Relaxed structures: BeHgS2

Films of BeHgS2 with (010) faces were cut to different thicknesses. Each has the bulk's composition, and bare surfaces. Indices refer to the conventional cell of the ordered crystal (Pmn21). The in-plane lattice was held at the bulk's, and all atoms relaxed.

The (010) surface of BeHgS2 (Pmn21), 7.6 Å film, relaxed in HSE06:
8
Lattice="5.3666 0 0 0 3.7145 0 0 0 18.3092" pbc="T T F"
S 3.594 1.857 6.307
Hg 5.122 0 6.869
Be 2.803 1.857 8.208
S 1.605 0 8.492
S 4.288 1.857 9.817
Be 0.12 0 10.101
Hg 2.439 1.857 11.441
S 0.911 0 12.002

The (010) surface of BeHgS2 (Pmn21), 7.6 Å film, relaxed in PBEsol:
8
Lattice="5.3447 0 0 0 3.682 0 0 0 18.3092" pbc="T T F"
S 3.572 1.841 6.304
Hg 5.096 0 6.912
Be 2.793 1.841 8.21
S 1.61 0 8.504
S 4.282 1.841 9.806
Be 0.121 0 10.1
Hg 2.424 1.841 11.397
S 0.899 0 12.005

The (010) surface of BeHgS2 (Pmn21), 7.6 Å film, relaxed in r2SCAN:
8
Lattice="5.3771 0 0 0 3.7061 0 0 0 18.3092" pbc="T T F"
S 3.589 1.853 6.29
Hg 5.141 0 6.868
Be 2.808 1.853 8.197
S 1.612 0 8.499
S 4.301 1.853 9.81
Be 0.119 0 10.113
Hg 2.452 1.853 11.441
S 0.901 0 12.019

The (010) surface of BeHgS2 (Pmn21), 15.3 Å film, relaxed in HSE06:
16
Lattice="5.3666 0 0 0 3.7145 0 0 0 25.9531" pbc="T T F"
S 3.529 1.857 6.286
Hg 5.062 0 6.823
Be 2.73 1.857 8.193
S 1.55 0 8.45
S 4.226 1.857 9.773
Be 0.047 0 9.981
S 0.999 0 11.812
Hg 2.739 1.857 11.777
S 3.683 1.857 14.141
Hg 0.056 0 14.177
Be 2.731 1.857 15.972
S 1.542 0 16.18
S 4.233 1.857 17.503
Be 0.046 0 17.76
Hg 2.379 1.857 19.13
S 0.846 0 19.668

The (010) surface of BeHgS2 (Pmn21), 15.3 Å film, relaxed in PBEsol:
16
Lattice="5.3447 0 0 0 3.682 0 0 0 25.9531" pbc="T T F"
S 3.505 1.841 6.308
Hg 5.034 0 6.895
Be 2.716 1.841 8.22
S 1.553 0 8.489
S 4.211 1.841 9.786
Be 0.04 0 10.001
S 0.997 0 11.823
Hg 2.741 1.841 11.784
S 3.669 1.841 14.13
Hg 0.068 0 14.169
Be 2.712 1.841 15.953
S 1.539 0 16.167
S 4.226 1.841 17.464
Be 0.043 0 17.733
Hg 2.362 1.841 19.058
S 0.832 0 19.645

The (010) surface of BeHgS2 (Pmn21), 15.3 Å film, relaxed in r2SCAN:
16
Lattice="5.3771 0 0 0 3.7061 0 0 0 25.9531" pbc="T T F"
S 3.521 1.853 6.253
Hg 5.077 0 6.807
Be 2.732 1.853 8.168
S 1.554 0 8.441
S 4.234 1.853 9.75
Be 0.046 0 9.974
S 0.995 0 11.808
Hg 2.764 1.853 11.769
S 3.683 1.853 14.145
Hg 0.076 0 14.184
Be 2.735 1.853 15.979
S 1.545 0 16.204
S 4.243 1.853 17.512
Be 0.043 0 17.785
Hg 2.388 1.853 19.146
S 0.832 0 19.7

The (010) surface of BeHgS2 (Pmn21), 22.9 Å film, relaxed in HSE06:
24
Lattice="5.3666 0 0 0 3.7145 0 0 0 33.5969" pbc="T T F"
S 3.509 1.857 6.258
Hg 5.042 0 6.795
Be 2.709 1.857 8.166
S 1.529 0 8.422
S 4.205 1.857 9.746
Be 0.027 0 9.951
S 0.984 0 11.779
Hg 2.727 1.857 11.758
Hg 0.032 0 14.132
S 3.659 1.857 14.124
Be 2.692 1.857 15.961
S 1.525 0 16.139
S 4.208 1.857 17.458
Be 0.008 0 17.636
S 0.975 0 19.473
Hg 2.715 1.857 19.465
Hg 0.044 0 21.839
S 3.667 1.857 21.818
Be 2.711 1.857 23.646
S 1.522 0 23.851
S 4.213 1.857 25.175
Be 0.026 0 25.431
Hg 2.358 1.857 26.802
S 0.825 0 27.339

The (010) surface of BeHgS2 (Pmn21), 22.9 Å film, relaxed in PBEsol:
24
Lattice="5.3447 0 0 0 3.682 0 0 0 33.5969" pbc="T T F"
S 3.485 1.841 6.309
Hg 5.014 0 6.895
Be 2.695 1.841 8.221
S 1.533 0 8.488
S 4.19 1.841 9.787
Be 0.019 0 9.999
S 0.981 0 11.819
Hg 2.728 1.841 11.793
S 3.644 1.841 14.14
Hg 0.042 0 14.153
Be 2.67 1.841 15.967
S 1.521 0 16.152
S 4.194 1.841 17.445
Be 5.342 0 17.63
Hg 2.714 1.841 19.444
S 0.972 0 19.457
Hg 0.056 0 21.804
S 3.653 1.841 21.778
Be 2.691 1.841 23.598
S 1.518 0 23.81
S 4.206 1.841 25.109
Be 0.023 0 25.376
Hg 2.341 1.841 26.702
S 0.812 0 27.288

The (010) surface of BeHgS2 (Pmn21), 22.9 Å film, relaxed in r2SCAN:
24
Lattice="5.3771 0 0 0 3.7061 0 0 0 33.5969" pbc="T T F"
S 3.5 1.853 6.211
Hg 5.056 0 6.764
Be 2.71 1.853 8.126
S 1.533 0 8.398
S 4.212 1.853 9.708
Be 0.025 0 9.929
Hg 2.753 1.853 11.736
S 0.98 0 11.76
Hg 0.049 0 14.122
S 3.657 1.853 14.114
Be 2.693 1.853 15.954
S 1.526 0 16.146
S 4.214 1.853 17.451
Be 0.004 0 17.643
S 0.969 0 19.483
Hg 2.738 1.853 19.474
S 3.668 1.853 21.837
Hg 0.065 0 21.861
Be 2.714 1.853 23.667
S 1.524 0 23.889
S 4.222 1.853 25.199
Be 0.022 0 25.471
Hg 2.367 1.853 26.833
S 0.811 0 27.386
